Monoclinic TaZr3Si4 from first principles

TaZr3Si4 was derived from HfTi3Si4 (Pm; itself made from TiSi by substitution) by replacing Ti by Zr, then replacing Hf by Ta.

Method
The geometry is from LDA (VASP, 450 eV cutoff) under symmetry constraints. Values from the machine-learned potential MACE-MPA-0 follow a separate relaxation.

Computing times, on virtual CPUs of a shared server
Method | k-points | One run
LDA (VASP) | 5×9×3 | 3.2 min on 2 CPUs
r2SCAN (VASP) | 5×9×3 | 2.2 min on 8 CPUs
MACE-MPA-0 | n/a | under 1 s on 1 CPU
One run is the wall time to compute the 16-atom cell from scratch, at fixed geometry with those k-points, plus any analysis of its bands, orbitals and charges, which differs between methods.

The density of states is a broadened average over interpolated bands, and can be 20% or more from the value at the Fermi level itself.

Structure
The crystal is monoclinic (Pm). Its primitive cell in extended XYZ format, in Å:
16
Lattice="6.7827 0 -0.0007 0 3.7382 0 -0.0011 0 10.3593" pbc="T T T"
Si 3.705 0 4.476
Si 3.013 1.869 0.679
Si 6.513 1.869 1.839
Si 0.308 0 3.266
Si 3.601 0 9.627
Si 3.109 1.869 5.939
Si 6.529 1.869 7.083
Si 0.347 0 8.534
Zr 4.556 0 1.897
Zr 2.209 1.869 3.233
Zr 5.624 1.869 4.527
Zr 4.595 0 7.156
Zr 5.566 1.869 9.709
Zr 1.213 0 5.845
Ta 1.179 0 0.633
Ta 2.186 1.869 8.423

Properties
Property | Method and value
Formation energy (eV/atom) | LDA gives −0.879, MACE-MPA-0 gives −0.817
Volume per atom (Å³) | LDA gives 16.42, MACE-MPA-0 gives 16.99
Bulk modulus (GPa) | MACE-MPA-0 gives 161
Density of states within 0.4 eV of E_F (states/eV per atom) | LDA gives 0.37

It has no band gap in LDA, and the states at the Fermi level are mainly Zr d and Ta d.

Stability
At 0 K, MACE-MPA-0 finds no imaginary vibration in a supercell of 64 atoms.